Orthorhombic WMoS6 from first principles

This crystal was modelled from WMoO6 (Cmmm; itself made from WO3 by substitution) by replacing O by S.

We optimised the atoms and lattice with plane-wave PBE, keeping the symmetry. We then ran r2SCAN on the result. For comparison we relaxed it with the machine-learned potential PET-OMAD-S.

Computing times, on virtual CPUs of a shared Intel Xeon (Granite Rapids) server
Method | k-points | One run
PBE | 4×4×4 | 75 s on 4 CPUs
r2SCAN | 4×4×4 | 84 s on 2 CPUs
PET-OMAD-S | n/a | under 1 s on 1 CPU
One run is the wall time to compute the 24-atom cell from scratch, at fixed geometry with those k-points, plus any analysis of its bands, orbitals and charges, which differs between methods.

A machine-learned potential finds that this structure, once disturbed, distorts and gains at least 221 meV per atom. The density of states is a broadened average over interpolated bands, and can be 20% or more from the value at the Fermi level itself. The formation energy's elemental references include the S8 molecule.

Property | Method and value
Formation energy (eV/atom) | PBE gives −0.057
Volume per atom (Å³) | PBE gives 28.09, PET-OMAD-S gives 26.97
Density of states within 0.4 eV of E_F (states/eV per atom) | PBE gives 0.58, r2SCAN gives 0.52

It has no band gap in PBE, and the states at the Fermi level are mainly S p.

At 0 K, PET-OMAD-S finds it unstable, with imaginary vibration at the zone centre (down to 132i cm⁻¹).

The crystal is orthorhombic (Cmmm). Its primitive cell in fractional coordinates:
a, b, c = 9.136, 9.136, 9.341 Å; α, β, γ = 90°, 90°, 120.14°
S 0.5757 0.7837 0
S 0.2163 0.7837 0
S 0.4243 0.2163 0
S 0.7837 0.5757 0
S 0.5 0.5 0.256
S 0 0.5 0.2476
S 0.5 0 0.2476
S 0.2163 0.4243 0
S 0.7837 0.2163 0
S 0.5721 0.7903 0.5
S 0.2114 0.7886 0.5
S 0.4279 0.2097 0.5
S 0.7903 0.5721 0.5
S 0.5 0.5 0.744
S 0 0.5 0.7524
S 0.5 0 0.7524
S 0.2097 0.4279 0.5
S 0.7886 0.2114 0.5
Mo 0.5 0 0
Mo 0 0.5 0
Mo 0.5 0.5 0.5
W 0.5 0.5 0
W 0.5 0 0.5
W 0 0.5 0.5